Relaxed structures: NaLa2TaO6

Shear strain was applied to NaLa2TaO6 between [010] and [100]. The strain is the decrease of the right angle between them, in hundredths of a radian. Only the atoms relaxed in the strained cells.

NaLa2TaO6 (P21/c), relaxed in BEEF-vdW (VASP):
{"group": "P2_1/c", "cell": {"a": 5.745, "b": 6.038, "c": 10.001, "beta": 124.16}, "sites": [["La", "4e", 0.228, 0.5586, 0.2445], ["Na", "2a", 0, 0, 0], ["O", "4e", 0.1623, 0.6739, 0.9483], ["O", "4e", 0.2602, 0.2232, 0.9266], ["O", "4e", 0.3947, 0.5567, 0.7738], ["Ta", "2d", 0.5, 0, 0.5]]}

NaLa2TaO6 (P21/c), relaxed in r2SCAN+SOC (our DFT code):
{"group": "P2_1/c", "cell": {"a": 5.692, "b": 5.973, "c": 9.882, "beta": 124.33}, "sites": [["La", "4e", 0.2294, 0.5586, 0.2456], ["Na", "2a", 0, 0, 0], ["O", "4e", 0.1635, 0.6753, 0.9489], ["O", "4e", 0.2617, 0.2226, 0.9306], ["O", "4e", 0.3883, 0.5519, 0.7718], ["Ta", "2d", 0.5, 0, 0.5]]}

NaLa2TaO6 (P21/c), +0.75% shear strain between [010] and [100], relaxed in HSE06 (our DFT code):
{"group": "P-1", "cell": {"a": 5.683, "b": 5.972, "c": 8.204, "alpha": 89.99, "beta": 89.09, "gamma": 89.57}, "sites": [["La", "2i", 0.0191, 0.4415, 0.7555], ["La", "2i", 0.4827, 0.9412, 0.7443], ["Na", "1a", 0, 0, 0], ["Na", "1h", 0.5, 0.5, 0.5], ["O", "2i", 0.1212, 0.9426, 0.2749], ["O", "2i", 0.1694, 0.7251, 0.5746], ["O", "2i", 0.2153, 0.6758, 0.9479], ["O", "2i", 0.2833, 0.1755, 0.5516], ["O", "2i", 0.3325, 0.2256, 0.9258], ["O", "2i", 0.3787, 0.4434, 0.2251], ["Ta", "1b", 0, 0, 0.5], ["Ta", "1e", 0.5, 0.5, 0]]}

NaLa2TaO6 (P21/c), +0.75% shear strain between [010] and [100], relaxed in PBEsol (our DFT code):
{"group": "P-1", "cell": {"a": 5.657, "b": 5.957, "c": 8.132, "alpha": 89.99, "beta": 88.99, "gamma": 89.57}, "sites": [["La", "2i", 0.0192, 0.4399, 0.7554], ["La", "2i", 0.4826, 0.9396, 0.7444], ["Na", "1a", 0, 0, 0], ["Na", "1h", 0.5, 0.5, 0.5], ["O", "2i", 0.1215, 0.9434, 0.2724], ["O", "2i", 0.1702, 0.7234, 0.5741], ["O", "2i", 0.2128, 0.6759, 0.9479], ["O", "2i", 0.2856, 0.1758, 0.5516], ["O", "2i", 0.3317, 0.2237, 0.9266], ["O", "2i", 0.3787, 0.4445, 0.2277], ["Ta", "1b", 0, 0, 0.5], ["Ta", "1e", 0.5, 0.5, 0]]}

NaLa2TaO6 (P21/c), +0.75% shear strain between [010] and [100], relaxed in r2SCAN (our DFT code):
{"group": "P-1", "cell": {"a": 5.692, "b": 5.974, "c": 8.162, "alpha": 89.99, "beta": 89.16, "gamma": 89.57}, "sites": [["La", "2i", 0.0171, 0.4415, 0.7543], ["La", "2i", 0.4846, 0.9412, 0.7456], ["Na", "1a", 0, 0, 0], ["Na", "1h", 0.5, 0.5, 0.5], ["O", "2i", 0.1165, 0.9477, 0.2718], ["O", "2i", 0.1697, 0.7222, 0.5697], ["O", "2i", 0.2138, 0.6754, 0.9486], ["O", "2i", 0.2848, 0.1752, 0.5509], ["O", "2i", 0.332, 0.2227, 0.9309], ["O", "2i", 0.3835, 0.4485, 0.2282], ["Ta", "1b", 0, 0, 0.5], ["Ta", "1e", 0.5, 0.5, 0]]}

NaLa2TaO6 (P21/c), +0.75% shear strain between [010] and [100], relaxed in BEEF-vdW (VASP):
{"group": "P-1", "cell": {"a": 5.746, "b": 6.038, "c": 8.275, "alpha": 89.99, "beta": 89.11, "gamma": 89.57}, "sites": [["La", "2i", 0.0175, 0.4415, 0.7553], ["La", "2i", 0.4846, 0.9413, 0.7444], ["Na", "1a", 0, 0, 0], ["Na", "1h", 0.5, 0.5, 0.5], ["O", "2i", 0.1205, 0.9431, 0.2737], ["O", "2i", 0.1668, 0.7226, 0.5732], ["O", "2i", 0.2131, 0.6737, 0.948], ["O", "2i", 0.2856, 0.1734, 0.5514], ["O", "2i", 0.3349, 0.2232, 0.927], ["O", "2i", 0.3792, 0.4438, 0.2263], ["Ta", "1b", 0, 0, 0.5], ["Ta", "1e", 0.5, 0.5, 0]]}

NaLa2TaO6 (P21/c), +0.75% shear strain between [010] and [100], relaxed in r2SCAN+SOC (our DFT code):
{"group": "P-1", "cell": {"a": 5.691, "b": 5.973, "c": 8.162, "alpha": 89.99, "beta": 89.17, "gamma": 89.57}, "sites": [["La", "2i", 0.017, 0.4416, 0.7543], ["La", "2i", 0.4846, 0.9413, 0.7456], ["Na", "1a", 0, 0, 0], ["Na", "1h", 0.5, 0.5, 0.5], ["O", "2i", 0.1165, 0.9476, 0.2718], ["O", "2i", 0.1699, 0.7224, 0.5697], ["O", "2i", 0.2139, 0.6755, 0.9487], ["O", "2i", 0.2846, 0.1752, 0.5508], ["O", "2i", 0.3319, 0.2229, 0.9309], ["O", "2i", 0.3836, 0.4485, 0.2282], ["Ta", "1b", 0, 0, 0.5], ["Ta", "1e", 0.5, 0.5, 0]]}

NaLa2TaO6 (P21/c), +1.5% shear strain between [010] and [100], relaxed in HSE06 (our DFT code):
{"group": "P-1", "cell": {"a": 5.683, "b": 5.972, "c": 8.204, "alpha": 89.99, "beta": 89.09, "gamma": 89.14}, "sites": [["La", "2i", 0.0199, 0.4417, 0.7553], ["La", "2i", 0.4836, 0.9411, 0.7442], ["Na", "1a", 0, 0, 0], ["Na", "1h", 0.5, 0.5, 0.5], ["O", "2i", 0.1211, 0.9422, 0.2749], ["O", "2i", 0.1703, 0.7249, 0.5748], ["O", "2i", 0.2145, 0.6759, 0.9476], ["O", "2i", 0.2826, 0.1753, 0.5513], ["O", "2i", 0.3335, 0.2258, 0.9259], ["O", "2i", 0.3787, 0.4437, 0.2251], ["Ta", "1b", 0, 0, 0.5], ["Ta", "1e", 0.5, 0.5, 0]]}

NaLa2TaO6 (P21/c), +1.5% shear strain between [010] and [100], relaxed in PBEsol (our DFT code):
{"group": "P-1", "cell": {"a": 5.657, "b": 5.957, "c": 8.132, "alpha": 89.98, "beta": 88.99, "gamma": 89.14}, "sites": [["La", "2i", 0.02, 0.4401, 0.7554], ["La", "2i", 0.4834, 0.9394, 0.7443], ["Na", "1a", 0, 0, 0], ["Na", "1h", 0.5, 0.5, 0.5], ["O", "2i", 0.1216, 0.9429, 0.2724], ["O", "2i", 0.1711, 0.7232, 0.5745], ["O", "2i", 0.212, 0.676, 0.9477], ["O", "2i", 0.2848, 0.1757, 0.5514], ["O", "2i", 0.3326, 0.2238, 0.927], ["O", "2i", 0.3788, 0.445, 0.2277], ["Ta", "1b", 0, 0, 0.5], ["Ta", "1e", 0.5, 0.5, 0]]}

NaLa2TaO6 (P21/c), +1.5% shear strain between [010] and [100], relaxed in r2SCAN (our DFT code):
{"group": "P-1", "cell": {"a": 5.692, "b": 5.974, "c": 8.162, "alpha": 89.99, "beta": 89.16, "gamma": 89.14}, "sites": [["La", "2i", 0.0178, 0.4417, 0.7542], ["La", "2i", 0.4854, 0.941, 0.7455], ["Na", "1a", 0, 0, 0], ["Na", "1h", 0.5, 0.5, 0.5], ["O", "2i", 0.1166, 0.9472, 0.2718], ["O", "2i", 0.1705, 0.7219, 0.5699], ["O", "2i", 0.213, 0.6755, 0.9484], ["O", "2i", 0.2841, 0.1749, 0.5506], ["O", "2i", 0.3329, 0.2229, 0.9312], ["O", "2i", 0.3835, 0.449, 0.2283], ["Ta", "1b", 0, 0, 0.5], ["Ta", "1e", 0.5, 0.5, 0]]}

NaLa2TaO6 (P21/c), +1.5% shear strain between [010] and [100], relaxed in BEEF-vdW (VASP):
{"group": "P-1", "cell": {"a": 5.746, "b": 6.038, "c": 8.275, "alpha": 89.99, "beta": 89.11, "gamma": 89.14}, "sites": [["La", "2i", 0.0185, 0.4416, 0.755], ["La", "2i", 0.4854, 0.9412, 0.7444], ["Na", "1a", 0, 0, 0], ["Na", "1h", 0.5, 0.5, 0.5], ["O", "2i", 0.1205, 0.9428, 0.2737], ["O", "2i", 0.1676, 0.7222, 0.5733], ["O", "2i", 0.2125, 0.674, 0.9476], ["O", "2i", 0.2849, 0.1732, 0.5512], ["O", "2i", 0.3358, 0.2235, 0.9271], ["O", "2i", 0.379, 0.4441, 0.2262], ["Ta", "1b", 0, 0, 0.5], ["Ta", "1e", 0.5, 0.5, 0]]}

NaLa2TaO6 (P21/c), +1.5% shear strain between [010] and [100], relaxed in r2SCAN+SOC (our DFT code):
{"group": "P-1", "cell": {"a": 5.692, "b": 5.973, "c": 8.162, "alpha": 89.99, "beta": 89.17, "gamma": 89.14}, "sites": [["La", "2i", 0.0178, 0.4418, 0.7542], ["La", "2i", 0.4855, 0.9411, 0.7455], ["Na", "1a", 0, 0, 0], ["Na", "1h", 0.5, 0.5, 0.5], ["O", "2i", 0.1165, 0.9472, 0.2718], ["O", "2i", 0.1707, 0.7222, 0.57], ["O", "2i", 0.2131, 0.6756, 0.9484], ["O", "2i", 0.2839, 0.1751, 0.5506], ["O", "2i", 0.3328, 0.2231, 0.9311], ["O", "2i", 0.3836, 0.4489, 0.2282], ["Ta", "1b", 0, 0, 0.5], ["Ta", "1e", 0.5, 0.5, 0]]}

NaLa2TaO6 (P21/c), +2.25% shear strain between [010] and [100], relaxed in HSE06 (our DFT code):
{"group": "P-1", "cell": {"a": 5.683, "b": 5.972, "c": 8.204, "alpha": 89.98, "beta": 89.09, "gamma": 88.71}, "sites": [["La", "2i", 0.0208, 0.4419, 0.7552], ["La", "2i", 0.4846, 0.941, 0.744], ["Na", "1a", 0, 0, 0], ["Na", "1h", 0.5, 0.5, 0.5], ["O", "2i", 0.1211, 0.9418, 0.2749], ["O", "2i", 0.1712, 0.7246, 0.575], ["O", "2i", 0.2137, 0.676, 0.9474], ["O", "2i", 0.2819, 0.1751, 0.551], ["O", "2i", 0.3345, 0.2261, 0.9261], ["O", "2i", 0.3786, 0.4441, 0.2251], ["Ta", "1b", 0, 0, 0.5], ["Ta", "1e", 0.5, 0.5, 0]]}

NaLa2TaO6 (P21/c), +2.25% shear strain between [010] and [100], relaxed in PBEsol (our DFT code):
{"group": "P-1", "cell": {"a": 5.658, "b": 5.957, "c": 8.132, "alpha": 89.98, "beta": 88.99, "gamma": 88.71}, "sites": [["La", "2i", 0.0208, 0.4402, 0.7554], ["La", "2i", 0.4844, 0.9393, 0.7443], ["Na", "1a", 0, 0, 0], ["Na", "1h", 0.5, 0.5, 0.5], ["O", "2i", 0.1217, 0.9424, 0.2724], ["O", "2i", 0.1718, 0.7229, 0.5749], ["O", "2i", 0.2111, 0.6759, 0.9475], ["O", "2i", 0.2842, 0.1754, 0.5511], ["O", "2i", 0.3337, 0.224, 0.9274], ["O", "2i", 0.3789, 0.4455, 0.2277], ["Ta", "1b", 0, 0, 0.5], ["Ta", "1e", 0.5, 0.5, 0]]}

NaLa2TaO6 (P21/c), +2.25% shear strain between [010] and [100], relaxed in r2SCAN (our DFT code):
{"group": "P-1", "cell": {"a": 5.693, "b": 5.974, "c": 8.162, "alpha": 89.98, "beta": 89.16, "gamma": 88.71}, "sites": [["La", "2i", 0.0186, 0.4418, 0.7542], ["La", "2i", 0.4863, 0.9408, 0.7455], ["Na", "1a", 0, 0, 0], ["Na", "1h", 0.5, 0.5, 0.5], ["O", "2i", 0.1166, 0.9468, 0.2718], ["O", "2i", 0.1712, 0.7216, 0.5702], ["O", "2i", 0.2122, 0.6756, 0.9482], ["O", "2i", 0.2835, 0.1747, 0.5504], ["O", "2i", 0.3339, 0.2231, 0.9315], ["O", "2i", 0.3836, 0.4494, 0.2283], ["Ta", "1b", 0, 0, 0.5], ["Ta", "1e", 0.5, 0.5, 0]]}

NaLa2TaO6 (P21/c), +2.25% shear strain between [010] and [100], relaxed in BEEF-vdW (VASP):
{"group": "P-1", "cell": {"a": 5.746, "b": 6.039, "c": 8.275, "alpha": 89.98, "beta": 89.11, "gamma": 88.71}, "sites": [["La", "2i", 0.0196, 0.4418, 0.7548], ["La", "2i", 0.4862, 0.941, 0.7443], ["Na", "1a", 0, 0, 0], ["Na", "1h", 0.5, 0.5, 0.5], ["O", "2i", 0.1205, 0.9425, 0.2737], ["O", "2i", 0.1685, 0.7219, 0.5734], ["O", "2i", 0.2119, 0.6742, 0.9473], ["O", "2i", 0.2842, 0.173, 0.551], ["O", "2i", 0.3367, 0.2238, 0.9273], ["O", "2i", 0.3789, 0.4445, 0.2262], ["Ta", "1b", 0, 0, 0.5], ["Ta", "1e", 0.5, 0.5, 0]]}

NaLa2TaO6 (P21/c), +2.25% shear strain between [010] and [100], relaxed in r2SCAN+SOC (our DFT code):
{"group": "P-1", "cell": {"a": 5.692, "b": 5.973, "c": 8.162, "alpha": 89.98, "beta": 89.17, "gamma": 88.71}, "sites": [["La", "2i", 0.0186, 0.442, 0.7541], ["La", "2i", 0.4864, 0.9409, 0.7454], ["Na", "1a", 0, 0, 0], ["Na", "1h", 0.5, 0.5, 0.5], ["O", "2i", 0.1165, 0.9467, 0.2719], ["O", "2i", 0.1715, 0.7219, 0.5703], ["O", "2i", 0.2123, 0.6756, 0.9482], ["O", "2i", 0.2833, 0.1748, 0.5503], ["O", "2i", 0.3338, 0.2233, 0.9314], ["O", "2i", 0.3836, 0.4493, 0.2282], ["Ta", "1b", 0, 0, 0.5], ["Ta", "1e", 0.5, 0.5, 0]]}
